Relaxed structures from a DFT study of interstitial C in CdSe (P63mc)

They can include metastable forms and reference structures, such as a clean host or a free molecule. Learned potentials proposed many of the starting structures, and made any amorphous part.

A periodic cell (CCd24Se24, charge -2), relaxed in r2SCAN+rVV10:
49
Lattice="8.6326 0 -7.0431 -4.3163 7.476 -7.0431 4.3163 7.476 7.0431" pbc="T T T"
Cd 2.179 8.737 -10.011
Se 6.698 8.837 -7.999
Se 4.042 4.963 -7.932
C 1.718 8.312 -7.942
Cd 1.621 6.21 -7.328
Cd 0.087 9.6 -7.3
Cd 6.05 6.446 -7.072
Cd 4.291 2.532 -6.95
Cd 8.524 2.605 -6.948
Cd 4.925 10.51 -6.887
Se 3.228 8.615 -6.743
Se 0.039 10.011 -4.581
Se 2.03 6.101 -4.524
Se 8.805 10.005 -4.513
Se -2.195 6.283 -4.379
Se 6.412 6.272 -4.428
Se 6.551 13.882 -4.402
Se 4.422 2.475 -4.33
Se 8.553 2.461 -4.302
Cd 2.39 8.778 -4.152
Se 4.743 10.222 -4.199
Cd 8.636 5.009 -3.683
Cd 2.187 1.31 -3.559
Cd 4.206 5.013 -3.553
Cd -2.078 8.825 -3.599
Cd 6.739 8.72 -3.465
Cd 8.605 12.464 -3.513
Cd 4.4 12.691 -3.461
Cd -0.043 4.984 -3.448
Se 2.254 8.578 -1.275
Se 8.621 5.254 -1.017
Se 1.939 1.272 -0.91
Se 4.213 4.816 -0.904
Se 10.749 8.82 -0.919
Se 3.868 12.237 -0.909
Se -0.145 12.428 -0.931
Se -0.274 5.081 -0.807
Se 6.527 8.652 -0.825
Cd 2.062 6.189 -0.172
Cd 4.261 9.769 -0.09
Cd 0.315 9.912 -0.143
Cd 6.31 6.126 -0.034
Cd 10.779 6.372 0.033
Cd 1.931 13.763 0.024
Se 2.185 6.249 2.515
Se 6.474 6.269 2.612
Se 4.339 9.988 2.564
Cd 4.331 4.961 3.458
Cd 2.253 8.702 3.496

A periodic cell (CCd24Se24, charge +1, atomic moments summing to 0.6 μB), relaxed in r2SCAN+rVV10:
49
Lattice="8.6326 0 -7.0431 -4.3163 7.476 -7.0431 4.3163 7.476 7.0431" pbc="T T T"
C 1.681 8.989 -8.254
Se 4.343 4.922 -7.968
Se 6.582 8.691 -8.008
Cd 8.57 2.515 -6.97
Cd 6.438 6.236 -7.025
Se 2.768 8.406 -7.018
Cd 4.951 10.338 -6.893
Cd 2.103 5.544 -6.846
Se -0.027 10.032 -4.591
Se 8.653 10.016 -4.46
Se 4.248 2.549 -4.444
Se -2.161 6.27 -4.403
Se 6.495 6.274 -4.406
Se 6.5 13.84 -4.387
Se 8.573 2.507 -4.331
Se 2.125 6.21 -4.328
Se 4.407 10.047 -4.349
Cd 2.114 8.813 -3.71
Cd 8.683 5.028 -3.598
Cd -2.132 8.787 -3.625
Cd 8.622 12.501 -3.581
Cd 4.369 12.569 -3.558
Cd -0.06 4.965 -3.492
Cd 4.354 5.019 -3.538
Cd 6.559 8.744 -3.5
Cd 6.371 1.359 -3.429
Se 2.153 8.679 -1.052
Se 2.024 1.225 -0.922
Se -0.057 4.971 -0.866
Se 4.298 5.037 -0.912
Se 8.624 5.094 -0.932
Se 6.463 8.718 -0.876
Se 10.806 8.744 -0.939
Se -0.059 12.443 -0.914
Se 4.194 12.431 -0.922
Cd 4.183 2.509 -0.241
Cd 2.106 6.231 -0.06
Cd 4.248 9.904 -0.088
Cd 0.1 9.954 -0.055
Cd 6.434 6.236 0.035
Cd 10.8 6.305 0.001
Cd 8.653 9.896 -0.026
Cd 2.066 13.709 0.011
Se 2.186 6.279 2.577
Se 4.292 10.009 2.553
Se 6.477 6.253 2.655
Cd 4.313 4.995 3.479
Cd 2.169 8.758 3.466
Cd 6.417 8.761 3.475

A periodic cell (CCd48Se48, charge +2), relaxed in r2SCAN+rVV10:
97
Lattice="0 0 14.0861 12.9489 7.476 0 0 14.9521 0" pbc="T T T"
Cd 6.42 6.209 0.041
Cd 12.913 9.965 0.031
Cd 2.203 13.704 0.003
Cd 8.125 10.3 0.244
Cd 10.821 20.557 0.254
Se 2.174 6.253 2.597
Se 4.326 9.98 2.597
Se 2.157 13.696 2.626
Se 6.487 13.704 2.589
Se 10.783 13.708 2.611
Se 4.344 17.456 2.595
Se 8.646 17.454 2.594
Se 12.945 17.455 2.592
Se 0.026 2.512 2.659
Se 6.473 6.231 2.654
Se 10.784 6.241 2.745
Se 8.646 9.958 2.739
Cd 0.016 5.039 3.472
Cd 4.299 4.98 3.498
Cd 2.159 8.744 3.475
Cd 6.43 8.71 3.53
Cd 0.034 12.436 3.54
Cd 4.334 12.471 3.482
Cd 8.63 12.506 3.533
Cd 2.212 16.193 3.461
Cd 6.493 16.198 3.473
Cd 10.798 16.2 3.477
Cd 8.592 19.905 3.546
Cd 10.862 8.762 3.587
Se 4.293 4.97 6.137
Se 2.149 8.72 6.116
Se 4.32 12.45 6.119
Se 12.934 12.505 6.107
Se 2.196 16.165 6.097
Se 6.471 16.193 6.112
Se 10.783 16.204 6.115
Se 8.586 4.962 6.168
Se 6.431 8.694 6.157
Se 0.016 12.439 6.166
Se 8.624 12.486 6.159
Se 10.797 8.729 6.264
Cd 0.123 2.557 6.916
Cd 2.152 6.239 6.997
Cd 6.429 6.208 7.028
Cd 4.282 9.974 7.002
Cd 8.537 10.003 6.957
Cd 2.178 13.695 7.001
Cd 6.445 13.718 7
Cd 10.787 13.73 7.004
Cd 4.324 17.435 7.003
Cd 8.622 17.409 6.999
Cd 12.942 17.41 7.003
Cd 10.777 21.092 6.955
Cd 10.88 8.775 9.456
Se 4.316 2.491 9.643
Se 0.137 2.575 9.59
Se 2.157 6.242 9.639
Se 4.297 9.992 9.644
Se 8.584 9.98 9.649
Se 2.168 13.706 9.644
Se 6.469 13.705 9.64
Se 10.791 13.722 9.644
Se 8.639 17.422 9.643
Se 12.938 17.444 9.644
Se 6.463 6.23 9.674
Se 10.777 21.137 9.652
Cd 4.291 4.976 10.509
Cd 2.15 8.729 10.5
Cd 6.404 8.714 10.5
Cd 0.033 12.45 10.485
Cd 4.323 12.473 10.535
Cd 8.638 12.494 10.481
Cd 12.943 12.524 10.535
Cd 6.471 16.197 10.5
Cd 10.797 16.204 10.538
Cd 8.585 19.886 10.497
Cd 2.203 16.166 10.552
Se 9.857 8.169 12.461
Se 2.13 8.661 13.142
Se 0.054 12.444 13.144
Se 8.651 12.515 13.141
Se 6.405 16.209 13.14
Se 2.09 1.236 13.189
Se 4.311 4.983 13.154
Se 8.587 4.971 13.171
Se 6.433 8.699 13.171
Se 4.327 12.435 13.175
Se 12.921 12.422 13.175
Se 10.771 16.227 13.175
C 11.061 8.917 13.343
Cd 4.254 2.504 14.047
Cd 0.023 9.934 14.04
Cd 4.219 9.944 14.049
Cd 6.46 13.742 14.033
Cd 8.56 17.384 14.044
Cd 2.145 6.18 14.052
Cd 10.821 13.749 14.071

A periodic cell (CCd48Se48, atomic moments summing to 1.1 μB), relaxed in r2SCAN+rVV10:
97
Lattice="0 0 14.0861 12.9489 7.476 0 0 14.9521 0" pbc="T T T"
Cd 4.319 2.503 0.01
Cd 2.134 13.717 0.041
Cd 6.469 13.695 0.023
Cd 10.822 13.663 0.059
Se 12.112 9.923 2.093
Se 2.248 6.341 2.609
Se 6.493 6.259 2.634
Se 8.431 9.961 2.625
Se 4.22 10.083 2.617
Se 4.431 17.448 2.639
Se 8.66 17.382 2.621
Se 12.925 17.501 2.638
Se 10.743 21.081 2.621
Se 6.521 13.694 2.661
Se 10.928 13.651 2.697
Se 2.137 13.88 2.678
C 0.611 2.871 3.128
Cd 4.341 4.987 3.469
Cd 6.276 8.74 3.513
Cd 2.121 8.805 3.536
Cd 8.716 12.446 3.478
Cd 0.041 12.518 3.516
Cd 4.287 12.577 3.505
Cd 10.825 16.16 3.505
Cd 8.586 19.848 3.506
Cd 2.205 1.443 3.596
Cd 0.228 5.023 3.65
Cd 10.402 8.522 3.609
Cd 6.532 16.163 3.562
Se 4.29 4.974 6.126
Se 8.594 4.965 6.148
Se 6.435 8.706 6.149
Se 8.61 12.464 6.127
Se 2.135 8.734 6.173
Se 10.776 8.722 6.182
Se 4.305 12.465 6.151
Se 2.199 16.162 6.236
Se 6.479 16.185 6.198
Se 10.772 16.212 6.155
Se 12.947 19.926 6.156
Se 12.921 12.507 6.271
Cd 0.041 2.5 6.985
Cd 6.437 6.213 7.019
Cd 4.298 9.979 7.028
Cd 8.588 9.981 6.996
Cd 10.767 21.149 6.991
Cd 4.334 2.507 7.061
Cd 2.177 6.245 7.054
Cd 2.151 13.668 7.076
Cd 6.46 13.687 7.054
Cd 10.72 13.736 7.055
Cd 8.629 17.442 7.071
Cd 12.922 17.441 7.056
Se 8.56 10.003 9.636
Se 10.775 21.13 9.632
Se 4.325 2.516 9.698
Se 6.467 6.243 9.662
Se 2.178 6.252 9.688
Se 4.277 9.993 9.673
Se 12.914 9.958 9.656
Se 2.142 13.693 9.711
Se 6.463 13.695 9.699
Se 10.743 13.725 9.693
Se 8.618 17.445 9.71
Se 12.911 17.452 9.698
Cd 10.703 8.691 10.392
Cd 2.156 1.255 10.502
Cd 6.425 8.733 10.534
Cd 12.934 12.485 10.459
Cd 4.326 5.004 10.57
Cd 8.609 4.992 10.565
Cd 2.128 8.744 10.555
Cd 4.307 12.47 10.596
Cd 8.618 12.462 10.609
Cd 6.463 16.187 10.566
Cd 10.77 16.2 10.604
Cd 12.931 19.94 10.588
Se 10.645 8.648 13.038
Se 0.002 5.01 13.113
Se 4.314 4.985 13.209
Se 2.119 8.715 13.194
Se 6.42 8.724 13.178
Se 4.295 12.475 13.236
Se 8.64 12.454 13.248
Se 2.194 16.18 13.162
Se 6.453 16.174 13.204
Se 10.778 16.159 13.242
Se 8.594 19.909 13.203
Se 12.934 19.948 13.229
Cd 12.887 9.912 13.612
Cd 2.147 6.216 14.061
Cd 6.46 6.243 14.081
Cd 10.749 6.223 14.063
Cd 8.589 9.945 14.073
Cd 4.27 9.966 14.06
Cd 8.608 17.416 14.066
Cd 12.923 17.446 14.081

A periodic cell (CCd48Se48, charge -1, atomic moments summing to 0.5 μB), relaxed in r2SCAN+rVV10:
97
Lattice="0 0 14.0861 12.9489 7.476 0 0 14.9521 0" pbc="T T T"
Cd 8.669 10.008 0.047
Cd 2.142 13.726 0.045
Cd 10.786 13.732 0.05
Cd 8.646 17.473 0.01
Cd 10.808 21.186 0.019
Cd 0.029 2.503 0.079
Cd 6.523 6.238 0.098
Cd 6.507 13.721 0.08
Cd 4.325 17.427 0.061
Se 12.942 17.476 2.536
Se 2.184 6.371 2.604
Se 4.23 9.911 2.62
Se 0.024 2.512 2.718
Se 4.303 2.491 2.696
Se 6.484 6.248 2.727
Se 10.779 6.26 2.661
Se 8.653 10.021 2.685
Se 2.168 13.71 2.686
Se 6.496 13.715 2.717
Se 10.816 13.728 2.69
Se 8.615 17.476 2.652
Cd 4.257 5.022 3.466
Cd 0.091 5.051 3.489
Cd 6.447 8.789 3.461
Cd 4.329 12.393 3.471
Cd 10.822 16.256 3.489
Cd 12.936 19.921 3.504
Cd 8.646 4.995 3.579
Cd 10.791 8.742 3.551
Cd 8.671 12.499 3.605
Cd 2.162 16.182 3.596
Cd 6.479 16.227 3.559
Cd 2.079 8.793 3.81
C 1.547 9.048 5.868
Se 4.405 4.844 6.121
Se 6.671 8.728 6.111
Se 4.321 12.437 6.141
Se 10.606 16.215 6.121
Se 12.87 20.051 6.14
Se 0.038 5.025 6.163
Se 8.598 5.03 6.219
Se 10.858 8.754 6.19
Se 8.678 12.481 6.245
Se 2.162 16.157 6.237
Se 6.474 16.156 6.194
Cd 12.825 17.481 6.835
Cd 0.041 2.543 7.066
Cd 6.404 6.283 7.059
Cd 10.747 6.283 7.096
Cd 8.751 9.996 7.103
Cd 2.136 13.626 7.068
Cd 6.468 13.675 7.057
Cd 10.85 13.781 7.069
Cd 4.336 17.355 7.096
Cd 8.551 17.503 7.095
Se 2.754 8.418 7.195
Cd 2.273 5.826 7.272
Cd 4.774 10.112 7.253
Se 12.869 17.503 9.547
Se 0.016 2.49 9.718
Se 6.456 6.262 9.714
Se 10.796 6.25 9.733
Se 8.685 9.98 9.745
Se 2.19 13.711 9.715
Se 6.494 13.73 9.712
Se 10.819 13.714 9.718
Se 4.349 17.434 9.741
Se 8.642 17.465 9.733
Se 2.168 6.047 9.906
Se 4.523 10.091 9.888
Cd 2.195 8.738 9.99
Cd 2.171 1.255 10.592
Cd 8.621 5.012 10.565
Cd 10.828 8.724 10.62
Cd 0.023 12.444 10.552
Cd 8.643 12.488 10.58
Cd 6.509 16.203 10.608
Cd 10.832 16.217 10.576
Cd 4.396 4.939 10.721
Cd 6.581 8.706 10.72
Cd 12.888 12.41 10.714
Cd 4.349 12.566 10.721
Se 2.152 8.754 12.878
Se 2.166 1.261 13.239
Se 8.645 5.009 13.217
Se 0.01 12.484 13.196
Se 8.642 12.485 13.23
Se 10.792 16.21 13.216
Se 0.012 5.003 13.336
Se 4.351 4.992 13.345
Se 6.496 8.735 13.341
Se 10.819 8.744 13.263
Se 4.33 12.482 13.342
Se 6.484 16.201 13.256
Cd 2.187 6.391 14.024
Cd 0.078 9.944 13.992
Cd 4.203 9.91 14.042

A periodic cell (CCd48Se48, charge +1, atomic moments summing to 0.6 μB), relaxed in r2SCAN+rVV10:
97
Lattice="0 0 14.0861 12.9489 7.476 0 0 14.9521 0" pbc="T T T"
Cd 2.14 13.69 0.049
Cd 10.792 13.694 0.068
Se 12.057 9.915 2.001
Se 4.345 2.512 2.632
Se 2.265 6.32 2.602
Se 6.532 6.278 2.612
Se 8.543 9.969 2.647
Se 4.252 10.073 2.602
Se 6.519 13.681 2.611
Se 8.63 17.369 2.589
Se 12.923 17.478 2.606
Se 10.782 21.074 2.597
Se 10.923 13.644 2.699
Se 2.13 13.875 2.679
C 0.467 2.838 3.02
Cd 4.392 5.012 3.465
Cd 2.13 8.805 3.505
Cd 6.325 8.762 3.506
Cd 0.059 12.473 3.52
Cd 8.699 12.48 3.517
Cd 4.295 12.57 3.487
Cd 6.475 16.154 3.497
Cd 10.801 16.165 3.481
Cd 8.605 19.828 3.469
Cd 2.138 1.432 3.601
Cd 0.235 5.05 3.631
Cd 10.299 8.379 3.744
Se 4.32 4.989 6.111
Se 8.623 4.983 6.111
Se 2.161 8.74 6.14
Se 6.464 8.72 6.137
Se 0.003 12.453 6.15
Se 4.335 12.47 6.127
Se 8.627 12.468 6.148
Se 6.495 16.192 6.136
Se 10.794 16.22 6.125
Se 0.005 4.996 6.243
Se 10.814 8.735 6.25
Se 2.173 16.201 6.226
Cd 6.469 6.222 7.003
Cd 2.2 6.258 7.018
Cd -0.001 9.961 7.034
Cd 4.318 9.986 7.015
Cd 8.598 9.988 7.023
Cd 2.172 13.676 7.004
Cd 6.473 13.713 7.044
Cd 10.759 13.748 7.004
Cd 4.364 17.463 7.001
Cd 8.64 17.453 7.021
Cd 10.781 21.139 7.019
Cd 0.062 2.519 7.135
Se 4.349 2.515 9.643
Se 6.491 6.244 9.645
Se 2.162 13.675 9.646
Se 10.771 13.713 9.647
Se 2.198 6.247 9.656
Se 4.312 9.987 9.657
Se 8.581 10.005 9.658
Se 6.481 13.699 9.685
Se 8.645 17.432 9.661
Se 12.936 17.439 9.673
Se 10.791 21.123 9.653
Se 0.002 2.482 9.793
Cd 10.694 8.669 10.406
Cd 4.346 4.996 10.529
Cd 0.009 5.064 10.484
Cd 2.159 8.74 10.522
Cd 6.447 8.726 10.537
Cd 2.251 16.149 10.495
Cd 6.484 16.197 10.528
Cd 8.612 19.915 10.535
Cd 0.016 12.45 10.556
Cd 4.321 12.466 10.563
Cd 8.642 12.48 10.587
Cd 10.793 16.185 10.562
Se 10.694 8.676 13.08
Cd 0.007 2.487 13.203
Se 4.351 4.986 13.172
Se 0.018 5.07 13.151
Se 2.161 8.726 13.167
Se 6.46 8.733 13.182
Se 0.015 12.454 13.198
Se 4.301 12.486 13.206
Se 8.652 12.463 13.23
Se 2.239 16.159 13.161
Se 6.471 16.196 13.171
Se 10.8 16.163 13.205
Se 8.633 19.925 13.178
Cd 2.221 6.243 14.047
Cd 4.303 9.986 14.044
Cd 8.639 17.428 14.028
Cd 10.798 21.163 14.027
Cd 4.354 2.523 14.08
Cd 6.497 6.245 14.059
Cd 0.004 9.95 14.051
Cd 8.601 9.975 14.077
Cd 6.473 13.714 14.055

A periodic cell (CCd48Se48, charge +3, atomic moments summing to 0.6 μB), relaxed in r2SCAN+rVV10:
97
Lattice="0 0 14.0861 12.9489 7.476 0 0 14.9521 0" pbc="T T T"
C 0.015 0.008 2.465
Se 0.017 1.917 2.569
Se 2.215 6.169 2.596
Se 6.522 6.313 2.597
Se 11.312 6.531 2.583
Se 0.02 9.8 2.583
Se 4.259 9.965 2.6
Se 8.502 10.074 2.579
Se 10.764 13.654 2.597
Se 6.455 13.784 2.594
Se 1.668 14.008 2.574
Se 8.727 17.437 2.594
Se 4.497 17.547 2.585
Cd 4.396 5.055 3.566
Cd 2.191 8.642 3.555
Cd 6.425 8.765 3.562
Cd 8.585 12.534 3.561
Cd 10.796 16.125 3.567
Cd 6.577 16.23 3.567
Cd 2.519 1.46 3.723
Cd 0.012 5.473 3.727
Cd 10.474 8.935 3.727
Cd 0.027 12.079 3.73
Cd 4.753 12.226 3.722
Cd 8.219 19.691 3.719
Se 4.325 4.979 6.182
Se 2.132 8.693 6.172
Se 6.453 8.727 6.181
Se 12.938 12.442 6.236
Se 4.298 12.455 6.231
Se 8.607 12.463 6.179
Se 6.484 16.196 6.183
Se 10.78 16.174 6.185
Se 8.626 19.928 6.236
Se 10.752 8.735 6.269
Se 2.184 16.21 6.26
Se 12.94 19.895 6.272
Cd 2.177 6.218 7.089
Cd 6.45 6.247 7.091
Cd 10.786 6.229 7.088
Cd 4.279 9.928 7.073
Cd 12.945 9.945 7.095
Cd 8.567 9.998 7.113
Cd 2.138 13.706 7.092
Cd 6.476 13.718 7.097
Cd 10.753 13.697 7.098
Cd 8.634 17.41 7.106
Cd 12.932 17.372 7.117
Cd 4.367 17.462 7.111
Se 0.015 2.495 9.717
Se 4.344 2.507 9.725
Se 2.164 6.221 9.71
Se 6.5 6.241 9.713
Se 10.801 6.236 9.712
Se 0.014 9.956 9.73
Se 4.314 9.985 9.696
Se 8.625 9.987 9.726
Se 2.169 13.715 9.715
Se 6.469 13.716 9.719
Se 10.805 13.699 9.719
Se 8.654 17.463 9.725
Cd 4.338 5.004 10.546
Cd 6.463 8.735 10.543
Cd 10.789 8.735 10.535
Cd 0.011 12.456 10.543
Cd 2.186 16.212 10.548
Cd 0.013 4.984 10.581
Cd 8.649 5 10.591
Cd 2.18 8.712 10.551
Cd 4.319 12.464 10.577
Cd 8.633 12.482 10.559
Cd 6.5 16.207 10.556
Cd 10.799 16.191 10.561
Se 4.316 4.989 13.191
Se 8.638 4.986 13.247
Se 2.155 8.702 13.195
Se 6.452 8.716 13.187
Se 10.757 8.726 13.185
Se 12.938 12.439 13.237
Se 4.294 12.455 13.235
Se 8.614 12.46 13.2
Se 2.179 16.206 13.196
Se 6.475 16.191 13.198
Se 10.78 16.18 13.202
Se 12.939 19.902 13.192
Cd 12.938 9.935 13.947
Cd 4.335 2.506 14.015
Cd 2.156 6.219 14.018
Cd 6.461 6.232 14.019
Cd 4.303 9.952 14.023
Cd 8.596 9.969 14.005
Cd 2.132 13.709 13.956
Cd 6.463 13.703 14.014
Cd 10.773 13.694 14.015
Cd 8.627 17.43 14.012
Cd 12.945 17.409 14.01
Cd 10.805 21.187 13.972

A periodic cell (CCd48Se48, charge +2), relaxed in r2SCAN+rVV10:
97
Lattice="0 0 14.0861 12.9489 7.476 0 0 14.9521 0" pbc="T T T"
Cd 4.37 2.527 0.008
Se 12.028 10.538 1.927
Se 4.278 2.493 2.643
Se 2.243 6.241 2.583
Se 6.503 6.24 2.617
Se 0.007 9.925 2.621
Se 4.325 10.029 2.583
Se 8.622 9.978 2.614
Se 2.161 13.728 2.611
Se 6.504 13.71 2.593
Se 10.776 13.701 2.611
Se 8.59 17.415 2.577
Se 10.836 21.108 2.577
C 0.304 2.271 2.741
Cd 8.641 19.882 3.45
Cd 4.382 4.977 3.53
Cd 6.41 8.73 3.48
Cd 2.218 8.75 3.479
Cd 0.061 12.408 3.504
Cd 4.343 12.516 3.494
Cd 2.147 16.188 3.537
Cd 6.439 16.183 3.488
Cd 10.75 16.241 3.477
Cd 8.609 12.469 3.555
Cd 0.067 5.621 3.784
Cd 10.302 8.365 3.762
Se 4.312 4.986 6.146
Se 2.157 8.702 6.116
Se 6.484 8.7 6.112
Se 4.336 12.437 6.123
Se 6.497 16.188 6.115
Se 10.797 16.183 6.109
Se 8.638 19.922 6.089
Se 12.938 19.925 6.127
Se 8.629 12.452 6.165
Se 2.186 16.178 6.153
Se 10.806 8.718 6.253
Se 12.947 12.441 6.261
Cd 6.493 6.21 6.991
Cd 4.322 9.94 6.987
Cd 0.003 9.955 6.992
Cd 8.586 9.973 7.043
Cd 2.168 13.657 6.978
Cd 6.462 13.712 7.016
Cd 4.362 17.445 6.979
Cd 8.645 17.441 6.992
Cd 10.775 21.12 7.037
Cd 0.071 2.443 7.097
Cd 2.192 6.247 7.069
Cd 10.75 13.73 7.051
Se 6.505 6.236 9.629
Se 0.013 9.96 9.632
Se 4.331 9.966 9.628
Se 2.175 13.659 9.615
Se 8.642 17.448 9.627
Se 4.369 17.471 9.62
Se 2.207 6.25 9.694
Se 8.593 9.998 9.675
Se 6.478 13.724 9.653
Se 10.763 13.731 9.68
Se 10.803 21.145 9.667
Se 0.029 2.482 9.769
Cd 4.37 4.987 10.523
Cd 0.006 5.071 10.469
Cd 6.452 8.707 10.533
Cd 10.711 8.687 10.452
Cd 2.176 8.759 10.529
Cd 0.028 12.437 10.524
Cd 4.342 12.447 10.513
Cd 2.296 16.129 10.457
Cd 6.495 16.209 10.526
Cd 10.797 16.236 10.516
Cd 8.627 19.921 10.527
Cd 8.611 12.487 10.557
Cd 0.081 2.441 12.985
Se 2.295 16.122 13.131
Se 4.341 4.978 13.168
Se 2.147 8.723 13.171
Se 6.462 8.688 13.178
Se 10.737 8.703 13.151
Se 0.002 12.44 13.171
Se 4.326 12.442 13.156
Se 8.625 12.456 13.203
Se 12.944 12.508 13.169
Se 6.473 16.193 13.166
Se 10.8 16.219 13.164
Se 8.624 19.923 13.171
Cd 2.202 6.236 14.008
Cd 4.312 9.957 14.021
Cd 8.572 9.969 14.029
Cd 6.454 13.711 14.037
Cd 10.753 13.754 14.022
Cd 8.627 17.431 14.026
Cd 10.79 21.151 14.008
Cd 6.488 6.21 14.072
Cd 0.005 9.96 14.074
Cd 2.158 13.635 14.058

A periodic cell (CCd48Se48, charge +2), relaxed in r2SCAN+rVV10:
97
Lattice="0 0 14.0861 12.9489 7.476 0 0 14.9521 0" pbc="T T T"
Cd 4.361 2.526 0.006
Se 12.044 10.506 1.84
Se 4.242 2.487 2.64
Se 2.23 6.236 2.587
Se 6.49 6.232 2.613
Se 0 9.917 2.616
Se 4.318 10.031 2.579
Se 8.62 9.966 2.616
Se 2.15 13.734 2.612
Se 6.496 13.713 2.587
Se 10.768 13.694 2.604
Se 8.581 17.427 2.58
Se 10.836 21.117 2.576
C 0.243 2.256 2.776
Cd 4.372 4.969 3.527
Cd 2.214 8.746 3.48
Cd 6.401 8.725 3.478
Cd 0.053 12.396 3.492
Cd 4.336 12.52 3.489
Cd 8.597 12.459 3.541
Cd 6.42 16.19 3.477
Cd 10.738 16.235 3.467
Cd 8.638 19.897 3.454
Cd 2.11 1.233 3.558
Cd 10.369 8.404 3.746
Cd 0.051 5.588 3.77
Se 4.314 4.988 6.147
Se 2.154 8.706 6.116
Se 6.484 8.697 6.111
Se 4.343 12.434 6.119
Se 6.504 16.189 6.107
Se 10.802 16.181 6.104
Se 8.645 19.925 6.091
Se 12.944 19.923 6.12
Se 8.625 12.456 6.154
Se 2.195 16.174 6.175
Se 10.811 8.725 6.256
Se 12.947 12.433 6.258
Cd 6.498 6.207 6.996
Cd 4.322 9.938 6.99
Cd 0.001 9.958 6.995
Cd 8.584 9.979 7.03
Cd 2.174 13.644 6.979
Cd 6.463 13.716 7.019
Cd 10.75 13.727 7.041
Cd 4.375 17.448 6.979
Cd 8.652 17.44 6.989
Cd 10.786 21.123 7.03
Cd 0.078 2.44 7.108
Cd 2.19 6.249 7.059
Se 6.506 6.235 9.633
Se 0.012 9.957 9.631
Se 4.33 9.968 9.632
Se 2.165 13.646 9.615
Se 8.645 17.445 9.626
Se 4.38 17.475 9.618
Se 2.209 6.253 9.686
Se 8.593 9.997 9.662
Se 6.47 13.726 9.656
Se 10.758 13.726 9.671
Se 10.805 21.142 9.661
Se 0.033 2.475 9.791
Cd 2.323 16.113 10.447
Cd 4.367 4.989 10.529
Cd 0.007 5.084 10.464
Cd 6.453 8.708 10.529
Cd 10.696 8.678 10.451
Cd 2.177 8.759 10.529
Cd 0.021 12.43 10.529
Cd 4.335 12.446 10.517
Cd 6.502 16.209 10.536
Cd 10.796 16.23 10.514
Cd 8.63 19.919 10.522
Cd 8.604 12.483 10.551
Cd 0.094 2.438 12.878
Se 2.3 16.115 13.12
Se 4.344 4.978 13.175
Se 2.148 8.719 13.17
Se 6.461 8.688 13.172
Se 10.745 8.71 13.156
Se 0.002 12.434 13.173
Se 4.321 12.443 13.159
Se 8.622 12.456 13.195
Se 12.947 12.503 13.171
Se 6.473 16.198 13.172
Se 10.798 16.216 13.162
Se 8.635 19.927 13.166
Cd 2.204 6.235 14.012
Cd 4.312 9.956 14.015
Cd 8.57 9.97 14.035
Cd 6.451 13.712 14.03
Cd 10.749 13.751 14.017
Cd 8.63 17.437 14.03
Cd 10.798 21.156 14.009
Cd 6.497 6.21 14.067
Cd 0.004 9.953 14.07
Cd 2.153 13.637 14.059

A periodic cell (CCd24Se24, charge +2), relaxed in r2SCAN+rVV10:
49
Lattice="8.6326 0 -7.0431 -4.3163 7.476 -7.0431 4.3163 7.476 7.0431" pbc="T T T"
Cd 4.469 5.596 -10.337
Se 6.459 8.659 -7.98
Se 4.342 4.948 -7.866
Se 2.159 8.672 -7.898
Cd 4.304 9.937 -7.112
Cd 2.169 6.2 -7
Cd 6.516 6.191 -7.028
Cd 0.023 9.936 -6.998
Se 7.699 10.524 -5.084
Se -1.98 6.227 -4.461
Se 4.337 2.482 -4.419
Se 8.656 2.479 -4.39
Se 2.268 6.199 -4.379
Se 6.582 6.162 -4.395
Se 4.397 10.003 -4.443
Se 6.53 13.741 -4.408
C 9 9.812 -4.305
Se 0.077 10.021 -4.331
Cd -2.112 8.725 -3.623
Cd 2.242 8.695 -3.611
Cd 2.205 1.251 -3.484
Cd 6.478 1.299 -3.492
Cd 4.409 4.927 -3.496
Cd 8.76 4.949 -3.478
Cd 0.136 4.967 -3.467
Cd 4.405 12.47 -3.453
Cd 6.019 8.369 -3.232
Se 4.367 4.936 -0.855
Se 2.345 8.599 -0.938
Se 10.844 8.696 -0.909
Cd 0.128 9.862 -0.93
Se 0.008 12.459 -0.875
Se 2.192 1.239 -0.849
Se 0.014 4.947 -0.848
Se 8.65 4.963 -0.847
Se 4.356 12.425 -0.844
Se 6.507 8.692 -0.748
Cd 2.193 13.691 -0.069
Cd 0.03 2.46 0.014
Cd 2.186 6.118 0.011
Cd 10.775 6.235 -0.026
Cd 8.727 9.908 -0.001
Cd 6.489 6.165 0.078
Cd 4.352 9.984 0.09
Se 2.198 6.277 2.643
Se 6.588 6.238 2.699
Se 4.351 9.965 2.702
Cd 4.381 5.096 3.494
Cd 2.173 8.757 3.514
